Computed properties of NiAgAl2 (R-3m)

The starting structure is that of Al (Fm-3m), with 1/4 of the Al replaced by Ag and 1/4 of the Al replaced by Ni in one ordered arrangement.

Method
VASP relaxed the cell in PBE, with PBE PAW potentials (Al, Ni, Ag), a 500 eV cutoff, Gaussian smearing of 0.1 eV. A copy was also relaxed with the machine-learned potential SevenNet-l3i5.

Computing times, on virtual CPUs of a shared server
Method | k-points | One run
PBE (VASP) | 14×14×14 | 3.2 min on 1 CPU
rSCAN (VASP) | 14×14×14 | 4.4 min on 6 CPUs
SevenNet-l3i5 | n/a | under 1 s on 1 CPU
One run is the wall time to compute the 4-atom cell from scratch, at fixed geometry with those k-points, plus any analysis of its bands, orbitals and charges, which differs between methods.

The properties listed below are for a state with no moment on Ni. The plasma energy is the unscreened one, from the bands' slopes on the Fermi surface, which was sampled on a fine grid of its own, and not on the k-mesh. It is not the plasmon's energy, which is shifted by transitions between bands. Among metals that have been measured, Drude fits to optical data mostly come within 10% of such values for simple and noble metals. They are up to about 40% lower for transition metals and their compounds, and lower still for strongly correlated ones. The mean over directions is a root mean square. The product ρλ of resistivity and mean free path follows from the Fermi surface alone, which was sampled on a fine grid of its own, and not on the k-mesh. It assumes one mean free path λ for all electrons, and gives neither ρ nor λ by itself. The smaller it is, the less resistivity a thin film's or wire's surfaces add. As a guide to real films it is rough: among metals that have been measured, fits to resistivity against thickness match it for some, and are larger for most, at times tenfold. The mean over directions is a harmonic one.

Structure
The crystal is trigonal (R-3m). Its primitive cell in extended XYZ format, in Å:
4
Lattice="1.4228 2.4644 0 -1.4228 2.4644 0 0 -1.6429 8.3977" pbc="T T T"
Al 0 0 6.533
Al 0 3.286 1.865
Ni 0 0 0
Ag 0 1.643 4.199

Properties
Property | PBE | SevenNet-l3i5
Formation energy (eV/atom) | −0.230 | −0.258
Volume per atom (Å³) | 14.72 | 15.05
Drude plasma energy (mean over directions), in eV | 6.67 | n/a
Resistivity times mean free path, ρλ (mean over directions), in 10⁻¹⁶ Ω m² | 9.49 | n/a

It has no band gap in PBE.

Stability
At 0 K, SevenNet-l3i5 finds it unstable, with imaginary vibration in a supercell of 64 atoms (down to 79i cm⁻¹).